Relaxed structures: Ge9Si

One point defect at a time was put into Ge9Si: Ge vacancy (site 1 of 9); Ge vacancy (site 2 of 9); Ge vacancy (site 5 of 9). The perfect cell has 30 atoms. Its lattice was held, and the atoms relaxed.

Ge9Si (R3m), relaxed in PBEsol (GPAW):
{"group": "R3m", "cell": {"a": 4.004, "c": 48.965}, "sites": [["Ge", "3a", 0, 0, 0.1504], ["Ge", "3a", 0, 0, 0.2006], ["Ge", "3a", 0, 0, 0.3496], ["Ge", "3a", 0, 0, 0.3998], ["Ge", "3a", 0, 0, 0.5509], ["Ge", "3a", 0, 0, 0.75], ["Ge", "3a", 0, 0, 0.8002], ["Ge", "3a", 0, 0, 0.949], ["Ge", "3a", 0, 0, 0.9994], ["Si", "3a", 0, 0, 0.6]]}

Ge9Si (R3m), relaxed in LDA (VASP):
{"group": "R3m", "cell": {"a": 3.982, "c": 48.7}, "sites": [["Ge", "3a", 0, 0, 0.0006], ["Ge", "3a", 0, 0, 0.051], ["Ge", "3a", 0, 0, 0.1998], ["Ge", "3a", 0, 0, 0.25], ["Ge", "3a", 0, 0, 0.4491], ["Ge", "3a", 0, 0, 0.6002], ["Ge", "3a", 0, 0, 0.6504], ["Ge", "3a", 0, 0, 0.7994], ["Ge", "3a", 0, 0, 0.8496], ["Si", "3a", 0, 0, 0.4]]}

A neutral Ge vacancy (site 1 of 9) in Ge9Si (R3m), 30-atom cell, relaxed in PBEsol (GPAW):
29
Lattice="6.0055 -3.4673 0 6.0055 3.4673 0 -2.0018 1.1558 16.3216" pbc="T T T"
Ge -0.007 0.004 2.258
Ge 3.998 0.004 2.403
Ge 8.001 0.002 2.403
Si 5.999 -1.167 3.148
Si 1.985 -1.146 3.145
Si 4.01 2.322 3.148
Ge 6 -1.182 5.59
Ge 1.98 -1.143 5.589
Ge 4.024 2.329 5.59
Ge 3.99 -2.304 6.471
Ge 6.004 1.145 6.453
Ge 2.011 1.163 6.453
Ge 6.005 1.148 8.938
Ge 2.008 1.16 8.938
Ge 3.998 -2.308 8.968
Ge 0.012 -0.007 9.812
Ge 4.004 0.012 9.829
Ge 7.997 -0.006 9.829
Ge 0.006 -0.004 12.309
Ge 4.005 -0.001 12.32
Ge 8.008 -0.001 12.32
Ge 2.026 -1.17 13.216
Ge 5.986 -1.172 13.207
Ge 4.008 2.337 13.207
Ge 2.331 -1.346 15.73
Ge 5.688 -1.346 15.718
Ge 4.01 2.682 15.718
Ge 2.007 1.156 16.242
Ge 6.008 1.151 16.242

A neutral Ge vacancy (site 2 of 9) in Ge9Si (R3m), 30-atom cell, relaxed in PBEsol (GPAW):
29
Lattice="6.0055 -3.4673 0 6.0055 3.4673 0 -2.0018 1.1558 16.3216" pbc="T T T"
Ge -0.032 0.018 2.349
Ge 3.997 -0.029 2.366
Ge 8.03 0.02 2.366
Si 6.009 -1.151 3.171
Si 1.986 -1.147 3.182
Si 4.001 2.305 3.171
Ge 6.018 -1.151 5.611
Ge 1.99 -1.149 5.628
Ge 4.006 2.299 5.611
Ge 4.011 -2.316 6.474
Ge 2.003 1.162 6.504
Ge 6 1.152 6.504
Ge 4.023 -2.322 8.977
Ge 5.999 1.146 8.993
Ge 2.007 1.166 8.993
Ge 0.028 -0.016 9.866
Ge 3.985 -0.02 9.862
Ge 8.016 0.026 9.862
Ge 0.059 -0.034 12.374
Ge 3.968 -0.032 12.362
Ge 8.017 0.047 12.362
Ge 6.015 -1.16 13.141
Ge 4.012 2.306 13.141
Ge 2.02 -1.166 13.476
Ge 5.996 -1.143 15.615
Ge 3.988 2.313 15.615
Ge 3.667 -2.117 16.129
Ge 1.984 0.799 16.157
Ge 6.305 1.35 16.157

A neutral Ge vacancy (site 5 of 9) in Ge9Si (R3m), 30-atom cell, relaxed in PBEsol (GPAW):
29
Lattice="6.0055 -3.4673 0 6.0055 3.4673 0 -2.0018 1.1558 16.3216" pbc="T T T"
Ge 5.987 -3.457 0.006
Ge -0.006 0.004 2.518
Ge 4.009 0.004 2.49
Ge 8.007 -0.007 2.49
Si 2.013 -1.162 3.295
Si 6.005 -1.145 3.312
Si 3.994 2.307 3.312
Ge 2.012 -1.161 5.739
Ge 6.008 -1.156 5.75
Ge 4.005 2.31 5.75
Ge 1.982 1.137 6.647
Ge 6.012 1.182 6.647
Ge 4.032 -2.328 6.66
Ge 4.331 -2.501 9.182
Ge 1.697 0.966 9.162
Ge 6.017 1.515 9.162
Ge 4.013 -0.001 9.695
Ge 8.013 -0.008 9.695
Ge -0.013 0.007 11.809
Ge 3.998 0.005 12.169
Ge 8 0.003 12.169
Ge 5.998 -1.211 12.947
Ge 1.942 -1.121 12.938
Ge 4.048 2.345 12.947
Ge 5.998 -1.182 15.445
Ge 1.975 -1.14 15.442
Ge 4.023 2.331 15.445
Ge 6.001 1.144 16.312
Ge 2.01 1.165 16.312

A neutral Ge vacancy (site 5 of 9) in Ge9Si (R3m), 30-atom cell, relaxed in LDA (VASP):
29
Lattice="5.973 -3.4485 0 5.973 3.4485 0 -1.991 1.1495 16.2333" pbc="T T T"
Ge 5.955 -3.438 0.007
Ge -0.007 0.004 2.505
Ge 3.987 0.004 2.478
Ge 7.963 -0.006 2.478
Si 2.002 -1.156 3.278
Si 5.972 -1.138 3.295
Si 3.972 2.294 3.295
Ge 2.002 -1.156 5.709
Ge 5.975 -1.149 5.72
Ge 3.983 2.297 5.72
Ge 4.011 -2.316 6.624
Ge 1.971 1.131 6.611
Ge 5.98 1.176 6.611
Ge 4.311 -2.489 9.134
Ge 1.686 0.958 9.114
Ge 5.986 1.509 9.114
Ge 3.992 -0.001 9.644
Ge 7.97 -0.008 9.644
Ge -0.013 0.008 11.727
Ge 3.976 0.005 12.105
Ge 7.957 0.003 12.105
Ge 5.966 -1.209 12.876
Ge 1.928 -1.113 12.868
Ge 4.03 2.335 12.876
Ge 5.965 -1.176 15.361
Ge 1.964 -1.134 15.357
Ge 4.001 2.319 15.361
Ge 5.968 1.138 16.224
Ge 1.998 1.159 16.224
